Computed properties of HfZrV6N8 (Fmmm)

This crystal was modelled from HfTi3N4 (Pmmm; itself made from TiN by substitution) by replacing 50% of the Hf by Zr in an ordered pattern, then replacing Ti by V.

r2SCAN: meta-GGA DFT (VASP), gave the structure
PBEsol: plane-wave DFT (VASP), relaxed for itself
SevenNet-0: machine-learned potential, relaxed for itself

Computing times, on virtual CPUs of a shared Intel Xeon server
Method | k-points | One run
r2SCAN (VASP) | 6×6×6 | not given
PBEsol (VASP) | 6×6×6 | not given
OFR2 (VASP) | 6×6×6 | not given
SevenNet-0 | n/a | under 1 s on 1 CPU
PBEsol+DMFT (w2dynamics) | 8×8×8 | 18 min on 8 CPUs
One run is the wall time to compute the 16-atom cell from scratch, at fixed geometry with those k-points, plus any analysis of its bands, orbitals and charges, which differs between methods. DMFT's k-points and times are for primitive cells, which can have fewer atoms, and one run covers its bands and all the iterations of its loop.

A machine-learned potential finds that this structure, once disturbed, distorts and gains at least 21 meV per atom. The density of states is a broadened average over interpolated bands, and can be 20% or more from the value at the Fermi level itself.

The crystal is orthorhombic (Fmmm). Its primitive cell in POSCAR format:
HfZrV6N8
1.0
-3.0252 4.2568 0
-3.0252 -4.2568 0
3.0252 0 5.9512
N V Zr Hf
8 6 1 1
Direct
0.3854 0.8854 0.2641
0.8786 0.3786 0.2641
0.6146 0.1146 0.7359
0.1214 0.6214 0.7359
0.7481 0.7519 0
0.2519 0.2481 0
0 0 0.5
0.5 0.5 0.5
0.3618 0.3618 0.7235
0.8618 0.8618 0.7235
0.1382 0.1382 0.2765
0.6382 0.6382 0.2765
0.2486 0.7486 0.4972
0.7514 0.2514 0.5028
0 0.5 0
0.5 0 0

Formation energy (eV/atom): r2SCAN gives −1.333, PBEsol gives −1.327, SevenNet-0 gives −1.176
Volume per atom (Å³): r2SCAN gives 9.58, PBEsol gives 9.36, SevenNet-0 gives 9.51
Density of states within 0.4 eV of E_F (states/eV per atom): r2SCAN gives 0.77, PBEsol gives 0.76

It has no band gap in r2SCAN, and the states at the Fermi level are mainly V d. The tight-binding model GFN1-xTB disagrees on the volume per atom, giving 8.66 Å³. Dynamical mean-field theory (PBEsol+DMFT in w2dynamics; U = 5.8 eV and J = 0.64 eV on V d; a static U of 6 eV on N p) describes the paramagnet at 600 K. Such results depend on U and J, and some true Mott insulators stay metals. The paramagnet is a Fermi liquid. It has a mass enhancement of 1.9 and unscreened d moments of up to 0.8 μB.

At 0 K, SevenNet-0 finds it unstable, with imaginary vibration at the zone centre (down to 180i cm⁻¹).